Relaxed structures: Sc2AgMg

Superlattices of Sc2AgMg and Sc2AgCu were built with (001) interfaces. Each has n planes of Mg and then n of Cu, and n was varied. Indices refer to the conventional cell of the ordered crystal (Cmcm). Each stands free: its atoms and lattice relaxed, so the two kinds of layer share one in-plane lattice. The two pure crystals are given unstrained, in the same structure.

Sc4Ag2MgCu (Amm2), 1 + 1 superlattice, relaxed in PBEsol (GPAW):
{"group": "Amm2", "cell": {"a": 4.715, "b": 6.812, "c": 9.575}, "sites": [["Ag", "2a", 0, 0, 0.6058], ["Ag", "2b", 0.5, 0, 0.3643], ["Cu", "2b", 0.5, 0, 0.9085], ["Mg", "2a", 0, 0, 0.1275], ["Sc", "4d", 0, 0.2329, 0.8717], ["Sc", "4e", 0.5, 0.2386, 0.6253]]}

Sc4Ag2MgCu (C2/m), 2 + 2 superlattice, relaxed in PBEsol (GPAW):
{"group": "C2/m", "cell": {"a": 9.651, "b": 6.681, "c": 9.569, "beta": 92.28}, "sites": [["Ag", "4i", 0.1312, 0.5, 0.8889], ["Ag", "4i", 0.1386, 0.5, 0.3702], ["Cu", "4i", 0.1007, 0, 0.3827], ["Mg", "4i", 0.1378, 0, 0.879], ["Sc", "8j", 0.1167, 0.2426, 0.141], ["Sc", "8j", 0.1244, 0.2539, 0.6174]]}

Sc2AgCu (Cmcm), relaxed in r2SCAN (VASP):
{"group": "Cmcm", "cell": {"a": 6.712, "b": 9.454, "c": 4.679}, "sites": [["Ag", "4c", 0, 0.3804, 0.75], ["Cu", "4c", 0, 0.12, 0.25], ["Sc", "8g", 0.2397, 0.1258, 0.75]]}

Sc2AgCu (Cmcm), relaxed in PBEsol (GPAW):
{"group": "Cmcm", "cell": {"a": 6.627, "b": 9.37, "c": 4.638}, "sites": [["Ag", "4c", 0, 0.3823, 0.75], ["Cu", "4c", 0, 0.1181, 0.25], ["Sc", "8g", 0.24, 0.1267, 0.75]]}
